Relaxed structures: GeO2

The outermost plane of O on both faces of a (001) film of GeO2 was replaced by S, Se or Te. The film has 15 atoms in its cell. They relaxed, at the in-plane lattice that an earlier step gave it.

A (001) film of GeO2, about 9 Å thick, relaxed in PBE (GPAW):
15
Lattice="5.0936 0 0 0 5.0936 0 0 0 20.9388" pbc="T T F"
O 3.314 1.068 6.116
Ge 2.06 1.632 7.048
O 1.488 3.318 7.166
O 1.09 0.825 8.318
Ge 0.92 4.166 8.626
O 4.274 3.917 8.946
O 1.727 3.7 10.151
Ge 3.469 3.469 10.469
O 3.7 1.727 10.787
O 3.917 4.274 11.992
Ge 4.166 0.92 12.313
O 0.825 1.09 12.621
O 3.318 1.488 13.773
Ge 1.632 2.06 13.891
O 1.068 3.314 14.823

A (001) film of GeO2, about 9 Å thick, with S for the outermost O, relaxed in PBE (GPAW):
15
Lattice="5.0936 0 0 0 5.0936 0 0 0 21.6854" pbc="T T F"
S 3.237 0.968 5.84
Ge 1.962 1.628 7.285
O 1.476 3.329 7.535
O 1.15 0.84 8.676
Ge 0.95 4.185 9.004
O 4.3 3.957 9.323
O 1.754 3.737 10.533
Ge 3.495 3.495 10.843
O 3.737 1.754 11.152
O 3.957 4.3 12.363
Ge 4.185 0.95 12.682
O 0.84 1.15 13.009
O 3.329 1.476 14.15
Ge 1.628 1.962 14.4
S 0.968 3.237 15.845

A (001) film of GeO2, about 9 Å thick, with Se for the outermost O, relaxed in PBE (GPAW):
15
Lattice="5.0936 0 0 0 5.0936 0 0 0 21.6854" pbc="T T F"
Se 3.291 0.943 5.708
Ge 1.94 1.624 7.265
O 1.47 3.33 7.533
O 1.157 0.839 8.675
Ge 0.949 4.184 9.005
O 4.298 3.959 9.323
O 1.753 3.737 10.534
Ge 3.494 3.494 10.843
O 3.737 1.753 11.151
O 3.959 4.298 12.362
Ge 4.184 0.949 12.681
O 0.839 1.157 13.01
O 3.33 1.47 14.152
Ge 1.624 1.94 14.421
Se 0.943 3.291 15.977

A (001) film of GeO2, about 9 Å thick, with Te for the outermost O, relaxed in PBE (GPAW):
15
Lattice="5.0936 0 0 0 5.0936 0 0 0 21.6854" pbc="T T F"
Te 3.814 1.162 5.831
Ge 1.281 1.615 7.079
O 1.389 3.372 7.513
O 1.227 0.838 8.713
Ge 0.929 4.198 9.026
O 4.277 3.949 9.329
O 1.729 3.72 10.542
Ge 3.469 3.469 10.843
O 3.72 1.729 11.143
O 3.949 4.277 12.357
Ge 4.198 0.929 12.659
O 0.838 1.227 12.972
O 3.372 1.389 14.173
Ge 1.615 1.281 14.607
Te 1.162 3.814 15.854
